ScPdNS (P4/mmm)

ScPdNS was derived from ScNiNO (P4/mmm) by replacing O by S, then replacing Ni by Pd.

How was it computed?
VASP relaxed the cell in r2SCAN, with PBE PAW potentials (N, S, Sc_sv, Pd), a 520 eV cutoff, Gaussian smearing of 0.1 eV. That geometry also served for RPA@r2SCAN (VASP). A copy was also relaxed with PBEsol (VASP).

Computing times, on virtual CPUs of a shared AMD EPYC server
Method | k-points | One run
r2SCAN (VASP) | 11×11×7 | not given
PBEsol (VASP) | 11×11×7 | not given
r2SCAN+SOC (VASP) | 11×11×7 | not given
mBEEF (VASP) | 11×11×7 | not given
HSE06 (VASP) | 10×10×6 | not given
RPA@r2SCAN (VASP) | n/a | not given
PBEsol+DMFT (w2dynamics) | 18×18×12 | 5.5 min on 8 CPUs
One run is the wall time to compute the 4-atom cell from scratch, at fixed geometry with those k-points, plus any analysis of its bands, orbitals and charges, which differs between methods. HSE06 (VASP) takes its exact exchange from every second k-point along each axis. The RPA's time for a cell covers about twenty starts of its program, on the primitive cell and several k-meshes, which count as one run. DMFT's k-points and times are for primitive cells, which can have fewer atoms, and one run covers its bands and all the iterations of its loop.

A machine-learned potential finds that this structure, once disturbed, distorts and gains at least 52 meV per atom. The formation energy's elemental references include the S8 molecule. The RPA's numerical error is about 5 meV per atom in a crystal with a clear gap and 15 in one without, or at times three times that, so it doesn't resolve smaller differences. Optical values are for the mean permittivity over polarisations, from direct transitions, broadened by 0.1 eV or more, and lack excitons, local fields and phonons. They have a k-mesh of their own (30×30×18), which can leave them a few per cent off. Free electrons have Gaussian fillings of 0.2 eV here, and an assumed damping of 0.1 eV. In tests on known metals, the reflectance of orange or red light was typically 5 points off, but up to 30 in coloured ones such as copper and gold. In tests on known crystals, the index and extinction at 193 nm were typically 0.1 off, and at times 0.6.

What does the calculation predict?
Property | Method and value
Formation energy (eV/atom) | r2SCAN gives −0.913, PBEsol gives −0.835, RPA@r2SCAN gives −0.842
Volume per atom (Å³) | r2SCAN gives 14.20, PBEsol gives 13.82
Reflectance at 589 nm (%) | r2SCAN gives 50.1, PBEsol gives 45.6
Refractive index at 589 nm | r2SCAN gives 1.36, PBEsol gives 1.62
Extinction coefficient at 193 nm | r2SCAN gives 1.77, PBEsol gives 1.77
Bulk modulus (GPa) | PBEsol gives 162

It has no band gap in r2SCAN. It has none in HSE06 either. Dynamical mean-field theory (PBEsol+DMFT in w2dynamics; U = 5.2 eV and J = 0.7 eV on Pd d; a static U of 6 eV on N p and 3 eV on S p) describes the paramagnet at 600 K. Such results depend on U and J, and some true Mott insulators stay metals. The paramagnet is a Fermi liquid. It has a mass enhancement of 1.1 and no large unscreened d moment.

What is known of its stability?
At 0 K, PBEsol finds it unstable, with imaginary vibration at the zone centre (down to 102i cm⁻¹).

Where are the atoms?
The crystal is tetragonal (P4/mmm). Its primitive cell in fractional coordinates:
a, b, c = 3.339, 3.339, 5.092 Å; α, β, γ = 90°, 90°, 90°
N 0 0 0.5
S 0.5 0.5 0
Sc 0.5 0.5 0.5
Pd 0 0 0